Monoclinic NbV3N5 from first principles

NbV3N5 was built from Nb4N5 (I4/m) by replacing 75% of the Nb by V in an ordered pattern.

Method
Structure relaxed by r2SCAN in the program VASP. Relaxed separately: PBEsol (VASP) and the machine-learned potential PET-MAD-S 1.6.

Computing times, on virtual CPUs of a shared Intel Xeon server
Method | k-points | One run
r2SCAN (VASP) | 8×8×8 | 2.7 min on 6 CPUs
PBEsol (VASP) | 8×8×8 | 3.1 min on 2 CPUs
TASK (VASP) | 8×8×8 | 5 min on 4 CPUs
PET-MAD-S 1.6 | n/a | under 1 s on 1 CPU
One run is the wall time to compute the 9-atom cell from scratch, at fixed geometry with those k-points, plus any analysis of its bands, orbitals and charges, which differs between methods.

The density of states is a broadened average over interpolated bands, and can be 20% or more from the value at the Fermi level itself.

Structure
The crystal is monoclinic (Cm). Its primitive cell in fractional coordinates:
a, b, c = 5.146, 5.146, 5.056 Å; α, β, γ = 99.41°, 98.7°, 133.69°
N 0.9971 0.9906 0.9877
N 0.1893 0.601 0.7902
N 0.8102 0.3953 0.2054
N 0.4082 0.1922 0.6004
N 0.6032 0.8166 0.4199
Nb 0.1101 0.2712 0.3813
V 0.9218 0.7242 0.646
V 0.6792 0.1202 0.7994
V 0.2809 0.8887 0.1696

Stability
At 0 K, PET-MAD-S 1.6 finds no imaginary vibration in a supercell of 72 atoms. Its r2SCAN energy of mixing from Nb4N5 and V4N5 in the I4/m structure is +19 meV/atom.

Properties
Formation energy (eV/atom): r2SCAN gives −1.170, PBEsol gives −1.148, PET-MAD-S 1.6 gives −1.165
Volume per atom (Å³): r2SCAN gives 9.86, PBEsol gives 9.47, PET-MAD-S 1.6 gives 9.89
Bulk modulus (GPa): PET-MAD-S 1.6 gives 160
Density of states within 0.4 eV of E_F (states/eV per atom): r2SCAN gives 0.41, PBEsol gives 0.51

It has no band gap in r2SCAN, and the states at the Fermi level are mainly V d.